Computed properties of NaMg4PAs2 (P4/mmm)

NaMg4PAs2 was derived from CsMg4PAs2 (P4/mmm) by replacing Cs by Na.

PBEsol: plane-wave DFT (VASP), gave the structure
HSE06: hybrid DFT (VASP), relaxed for itself
MACE-MPA-0: machine-learned potential, relaxed for itself
r2SCAN: meta-GGA DFT (VASP), relaxed for itself

Computing times, on virtual CPUs of a shared Intel Xeon server
Method | k-points | One run
PBEsol (VASP) | 6×6×3 | 30 s on 1 CPU
r2SCAN (VASP) | 6×6×3 | 88 s on 1 CPU
OFR2 (VASP) | 6×6×3 | 10 min on 1 CPU
HSE06 (VASP) | 4×4×2 | 91 s on 6 CPUs
MACE-MPA-0 | n/a | under 1 s on 1 CPU
One run is the wall time to compute the 8-atom cell from scratch, at fixed geometry with those k-points, plus any analysis of its bands, orbitals and charges, which differs between methods. Semilocal runs correct the energies, forces and stresses of HSE06 (VASP) for a coarse k-mesh, and a single run's time leaves them out.

A machine-learned potential finds that this structure, once disturbed, distorts and gains at least 34 meV per atom. The formation energy's elemental references include orthorhombic P. The HSE06 k-mesh is coarse, which can put its gap about 0.05 eV off.

data_NaMg4PAs2
_symmetry_space_group_name_H-M 'P4/mmm'
_symmetry_Int_Tables_number 123
_cell_length_a 4.343
_cell_length_b 4.343
_cell_length_c 9.799
_cell_angle_alpha 90
_cell_angle_beta 90
_cell_angle_gamma 90
loop_
_atom_site_label
_atom_site_fract_x
_atom_site_fract_y
_atom_site_fract_z
Mg1 0 0.5 0.3339
P1 0 0 0.5
As1 0.5 0.5 0.1874
Na1 0 0 0

Property | PBEsol | HSE06 | MACE-MPA-0 | r2SCAN
Band gap (eV) | 0.64 | 1.38 | n/a | 1.18
Formation energy (eV/atom) | −0.541 | −0.660 | −0.553 | −0.698
Volume per atom (Å³) | 23.11 | 23.53 | 24.24 | 23.50
Harmonic-mean electron mass (m_e) | 0.383 | 0.375 | n/a | 0.395
Highest TO phonon at Γ (cm⁻¹) | 322 | 332 | 291 | n/a

In PBEsol the gap is indirect; the valence edge is mainly As p and P p; the conduction edge is mainly Mg p, Na s and P s.

At 0 K, PBEsol finds it unstable against strain.